Relaxed structures: Ta2O5

In Ta2O5, one Ta atom in 8 was replaced by Mg, Ag or Sb. All runs used one cell of 28 atoms, in which the atoms and the lattice relaxed.

Mg substituting for Ta in Ta2O5 (Cmmm), 1 in 8, spin-polarized, relaxed in r2SCAN:
28
Lattice="-0.0022 -7.8028 0.0205 1.9846 -3.918 6.4921 -7.6959 3.899 0.0368" pbc="T T T"
O -0.964 0.019 0.814
O -4.841 -3.923 0.854
O -4.771 -0.019 0.87
O -0.959 -3.942 1.022
Ta -2.865 -3.996 1.322
O -6.702 -1.987 1.341
Ta -6.748 -0.088 1.341
Ta -2.869 -0.088 1.346
O -2.907 -5.889 1.355
Ta -6.74 -3.964 1.396
O -2.881 -1.985 1.374
O -6.726 1.93 1.421
O 0.96 -7.802 3.204
O -2.81 -7.821 3.263
O -2.976 -3.911 3.257
O -6.642 -0.026 3.255
Ta 1.021 -3.728 5.109
O -2.755 -1.951 5.141
O 1.004 -9.745 5.163
Ta -2.798 -7.762 5.185
Mg 1.013 -7.822 5.196
O -2.873 -5.854 5.156
O 0.998 -5.842 5.221
Ta -2.889 -3.858 5.153
O -4.766 -7.887 5.645
O -0.903 -3.973 5.646
O -0.96 -7.761 5.752
O -4.701 -3.837 5.763

Mg substituting for Ta in Ta2O5 (Cmmm), 1 in 8, spin-polarized, relaxed in PBEsol (doubtful):
28
Lattice="-0.0029 -7.7825 0.021 1.9838 -3.9081 6.4883 -7.7033 3.8882 0.0394" pbc="T T T"
O -0.963 -0.012 0.812
O -4.846 -3.915 0.881
O -4.774 -0.01 0.884
O -0.964 -3.899 1.02
O -2.892 -5.869 1.329
Ta -2.873 -3.948 1.329
O -6.725 -1.953 1.259
Ta -6.756 -0.014 1.329
Ta -6.746 -3.898 1.446
O -2.903 -1.972 1.372
Ta -2.871 -0.061 1.358
O -6.722 1.932 1.399
O 0.95 -7.692 3.208
O -2.805 -7.789 3.273
O -2.957 -3.926 3.263
O -6.66 -0.084 3.256
Ta 1.027 -3.753 5.112
O 0.997 -9.744 5.156
Ta -2.804 -7.795 5.189
Mg 1.004 -7.818 5.171
O -2.88 -5.858 5.209
O 0.988 -5.837 5.215
Ta -2.888 -3.902 5.15
O -2.761 -1.967 5.177
O -0.905 -3.974 5.645
O -4.767 -0.091 5.605
O -0.966 -7.755 5.748
O -4.709 -3.84 5.74

Ag substituting for Ta in Ta2O5 (Cmmm), 1 in 8, relaxed in r2SCAN:
28
Lattice="0 -7.7142 0 2.0062 -3.8571 6.4674 -7.7764 3.8571 0.047" pbc="T T T"
O -0.963 -3.857 0.743
O -4.879 -3.857 0.941
O -4.832 0 0.904
O -0.976 0 0.876
O -2.888 -5.785 1.341
Ta -2.962 -3.857 1.286
O -6.832 -1.924 1.323
O -2.888 -1.93 1.341
Ta -6.734 0 1.332
O -6.832 1.924 1.323
Ta -2.889 0 1.355
Ta -6.826 -3.857 1.469
O 0.972 -7.714 3.249
O -2.784 -3.857 3.218
O -6.768 0 3.241
O -2.952 0 3.259
Ta -2.92 -7.714 5.138
Ta -2.819 -3.857 5.084
Ta 1.03 -3.857 5.112
O 1.033 -9.697 5.155
Ag 1.029 -7.714 5.205
O -2.853 -5.786 5.217
O 1.033 -5.732 5.155
O -2.853 -1.928 5.217
O -4.806 -7.714 5.701
O -1.027 -7.714 5.688
O -4.686 -3.857 5.677
O -0.912 -3.857 5.653

Ag substituting for Ta in Ta2O5 (Cmmm), 1 in 8, relaxed in PBEsol:
28
Lattice="0 -7.7174 0 2.01 -3.8587 6.4578 -7.781 3.8587 0.0438" pbc="T T T"
O -0.965 -3.859 0.735
O -4.882 -3.859 0.938
O -4.835 0 0.905
O -0.98 0 0.871
O -2.891 -5.787 1.346
Ta -2.957 -3.859 1.278
O -6.845 -1.925 1.316
O -2.891 -1.93 1.346
Ta -6.742 0 1.321
O -6.845 1.925 1.316
Ta -2.892 0 1.351
Ta -6.828 -3.859 1.452
O 0.977 -7.717 3.237
O -2.781 -3.859 3.212
O -6.772 0 3.231
O -2.952 0 3.256
O 1.038 -9.7 5.138
Ta -2.917 -7.717 5.137
O 1.038 -5.735 5.138
Ta -2.817 -3.859 5.08
Ta 1.031 -3.859 5.108
Ag 1.034 -7.717 5.184
O -2.85 -5.789 5.213
O -2.85 -1.929 5.213
O -0.908 -3.859 5.648
O -4.808 -7.717 5.698
O -1.029 -7.717 5.681
O -4.678 -3.859 5.669

Sb substituting for Ta in Ta2O5 (Cmmm), 1 in 8, relaxed in r2SCAN:
28
Lattice="0 -7.6956 0 1.9742 -3.8478 6.4968 -7.6886 3.8478 0.0584" pbc="T T T"
O -0.953 -3.848 0.789
O -4.798 -3.848 0.894
O -4.802 0 0.881
O -0.954 0 0.864
O -2.859 -5.771 1.343
O -6.722 -1.922 1.339
O -2.859 -1.924 1.343
O -6.722 1.922 1.339
Ta -2.901 -3.848 1.372
Ta -6.694 0 1.415
Ta -2.869 0 1.373
Ta -6.726 -3.848 1.455
O 0.977 -3.848 3.244
O 0.976 -7.696 3.259
O -2.824 -3.848 3.271
O -2.896 0 3.276
O 1.002 -9.624 5.177
Ta -2.863 -7.696 5.167
Sb 1.001 -7.696 5.206
O -2.827 -5.771 5.229
O 1.002 -5.767 5.177
Ta -2.834 -3.848 5.163
Ta 1.008 -3.848 5.155
O -2.827 -1.924 5.229
O -4.762 -7.696 5.709
O -0.931 -7.696 5.676
O -4.745 -3.848 5.681
O -0.911 -3.848 5.688

Sb substituting for Ta in Ta2O5 (Cmmm), 1 in 8, relaxed in PBEsol:
28
Lattice="0 -7.7025 0 1.9755 -3.8513 6.4904 -7.6939 3.8513 0.0584" pbc="T T T"
O -0.954 -3.851 0.795
O -4.801 -3.851 0.889
O -4.804 0 0.88
O -0.956 0 0.86
O -2.861 -5.777 1.346
O -6.725 -1.924 1.334
O -2.861 -1.926 1.346
O -6.725 1.924 1.334
Ta -6.731 -3.851 1.441
Ta -2.905 -3.851 1.369
Ta -6.698 0 1.411
Ta -2.871 0 1.369
O 0.976 -7.703 3.246
O 0.976 -3.851 3.241
O -2.83 -3.851 3.27
O -2.898 0 3.274
O 1.002 -9.638 5.17
Ta -2.867 -7.703 5.166
Sb 1.002 -7.703 5.199
O -2.828 -5.777 5.223
O 1.002 -5.767 5.17
Ta -2.834 -3.851 5.163
Ta 1.006 -3.851 5.154
O -2.828 -1.926 5.223
O -4.766 -7.703 5.706
O -0.937 -7.703 5.679
O -4.742 -3.851 5.684
O -0.911 -3.851 5.684
